Relaxed structures: Ca3PbO

In Ca3PbO, every Pb atom was replaced by Ge, Sn or Ba. Each began in the structure of Ca3PbO, and the atoms and the lattice relaxed within its symmetry.

Ca3SnO (Pm-3m), held on the lattice of Ca3PbO, relaxed in PBEsol (VASP):
{"group": "Pm-3m", "cell": {"a": 4.803}, "sites": [["Ca", "3c", 0, 0.5, 0.5], ["O", "1b", 0.5, 0.5, 0.5], ["Sn", "1a", 0, 0, 0]]}
